Relaxed structures: Ca2CoCuO4

The Co and Cu atoms of Ca2CoCuO4 were arranged in different patterns on the sites that they share. All patterns used one cell of 16 atoms with 4 of these sites, and the atoms and the lattice relaxed.

Ca2CoCuO4 (Immm), Immm order with 100% unlike pairs, spin-polarized, unstable to distortion according to a learned potential, relaxed in PBEsol:
{"group": "Immm", "cell": {"a": 6.207, "b": 6.727, "c": 9.156}, "sites": [["Ca", "8k", 0.25, 0.25, 0.25], ["Co", "2b", 0, 0.5, 0.5], ["Co", "2d", 0, 0.5, 0], ["Cu", "2a", 0, 0, 0], ["Cu", "2c", 0, 0, 0.5], ["O", "4i", 0, 0, 0.2925], ["O", "4j", 0, 0.5, 0.193], ["O", "8n", 0.2293, 0.3201, 0.5]]}

Ca2CoCuO4 (Immm), Immm order with 50% unlike pairs, spin-polarized, unstable to distortion according to a learned potential, relaxed in r2SCAN:
{"group": "Immm", "cell": {"a": 6.317, "b": 6.623, "c": 9.283}, "sites": [["Ca", "8k", 0.25, 0.25, 0.25], ["Co", "2b", 0, 0.5, 0.5], ["Co", "2c", 0, 0, 0.5], ["Cu", "2a", 0, 0, 0], ["Cu", "2d", 0, 0.5, 0], ["O", "4i", 0, 0, 0.2946], ["O", "4j", 0, 0.5, 0.1997], ["O", "8n", 0.2159, 0.3106, 0.5]]}

Ca2CoCuO4 (Immm), Immm order with 50% unlike pairs, spin-polarized, unstable to distortion according to a learned potential, relaxed in PBEsol:
{"group": "Immm", "cell": {"a": 6.345, "b": 6.527, "c": 9.198}, "sites": [["Ca", "8k", 0.25, 0.25, 0.25], ["Co", "2b", 0, 0.5, 0.5], ["Co", "2c", 0, 0, 0.5], ["Cu", "2a", 0, 0, 0], ["Cu", "2d", 0, 0.5, 0], ["O", "4i", 0, 0, 0.2985], ["O", "4j", 0, 0.5, 0.2003], ["O", "8n", 0.2112, 0.3083, 0.5]]}
